Relaxed structures: WO3

In WO3, a fraction x of the O atoms was replaced by S. Every composition used one cell of 8 atoms with 6 of these sites, and the atoms and the lattice relaxed.

W2SO5 (P4mm), relaxed in PBEsol:
{"group": "P4mm", "cell": {"a": 5.198, "c": 5.264}, "sites": [["O", "1a", 0, 0, 0.5801], ["O", "4d", 0.2498, 0.2498, 0.9908], ["S", "1b", 0.5, 0.5, 0.4777], ["W", "1a", 0, 0, 0.9037], ["W", "1b", 0.5, 0.5, 0.0752]]}

W2SO5 (P4mm), relaxed in HSE06:
{"group": "P4mm", "cell": {"a": 5.164, "c": 5.748}, "sites": [["O", "1a", 0, 0, 0.6159], ["O", "4d", 0.2505, 0.2505, 0.9901], ["S", "1b", 0.5, 0.5, 0.4406], ["W", "1a", 0, 0, 0.9086], ["W", "1b", 0.5, 0.5, 0.0747]]}

W2S3O3 (C2/m), unstable to distortion according to a learned potential, relaxed in PBEsol:
{"group": "C2/m", "cell": {"a": 8.234, "b": 7.3, "c": 5.471, "beta": 91.98}, "sites": [["O", "2a", 0, 0, 0], ["O", "4e", 0.25, 0.25, 0], ["S", "2b", 0, 0.5, 0], ["S", "4i", 0.203, 0, 0.5281], ["W", "4i", 0.2236, 0, 0.9163]]}

W2S3O3 (C2/m), unstable to distortion according to a learned potential, relaxed in r2SCAN+rVV10:
{"group": "C2/m", "cell": {"a": 8.24, "b": 7.274, "c": 5.445, "beta": 90.92}, "sites": [["O", "2a", 0, 0, 0], ["O", "4e", 0.25, 0.25, 0], ["S", "2b", 0, 0.5, 0], ["S", "4i", 0.2094, 0, 0.5248], ["W", "4i", 0.2243, 0, 0.9137]]}

W2S3O3 (C2/m), unstable to distortion according to a learned potential, relaxed in HSEsol:
{"group": "C2/m", "cell": {"a": 8.175, "b": 7.223, "c": 5.585, "beta": 91.3}, "sites": [["O", "2a", 0, 0, 0], ["O", "4e", 0.25, 0.25, 0], ["S", "2b", 0, 0.5, 0], ["S", "4i", 0.2093, 0, 0.5392], ["W", "4i", 0.2242, 0, 0.9152]]}

W2S3O3 (C2/m), unstable to distortion according to a learned potential, relaxed in HSE06 (doubtful: it relaxed to a cell whose proportions differ from the given one's by over 8%):
{"group": "C2/m", "cell": {"a": 8.199, "b": 7.244, "c": 6.244, "beta": 90.24}, "sites": [["O", "2a", 0, 0, 0], ["O", "4e", 0.25, 0.25, 0], ["S", "2b", 0, 0.5, 0], ["S", "4i", 0.2175, 0, 0.5839], ["W", "4i", 0.2252, 0, 0.9208]]}

W2S5O (C2/m), unstable to distortion according to a learned potential, relaxed in PBEsol:
{"group": "C2/m", "cell": {"a": 8.042, "b": 9.009, "c": 5.757, "beta": 90.92}, "sites": [["O", "2a", 0, 0, 0], ["S", "2b", 0, 0.5, 0], ["S", "4e", 0.25, 0.25, 0], ["S", "4i", 0.211, 0, 0.5374], ["W", "4i", 0.2241, 0, 0.9053]]}

WS3 (P4/nmm), unstable to distortion according to a learned potential, relaxed in r2SCAN+rVV10:
{"group": "P4/nmm", "origin": 2, "cell": {"a": 6.317, "c": 5.792}, "sites": [["S", "2c", 0.25, 0.25, 0.5332], ["S", "4d", 0, 0, 0], ["W", "2c", 0.25, 0.25, 0.8981]]}

WS3 (P4/nmm), unstable to distortion according to a learned potential, relaxed in HSEsol:
{"group": "P4/nmm", "origin": 2, "cell": {"a": 6.28, "c": 5.994}, "sites": [["S", "2c", 0.25, 0.25, 0.5537], ["S", "4d", 0, 0, 0], ["W", "2c", 0.25, 0.25, 0.9027]]}

WS3 (P4/nmm), unstable to distortion according to a learned potential, relaxed in HSE06 (doubtful: it relaxed to a cell whose proportions differ from the given one's by over 8%):
{"group": "P4/nmm", "origin": 2, "cell": {"a": 6.32, "c": 6.502}, "sites": [["S", "2c", 0.25, 0.25, 0.5873], ["S", "4d", 0, 0, 0], ["W", "2c", 0.25, 0.25, 0.91]]}
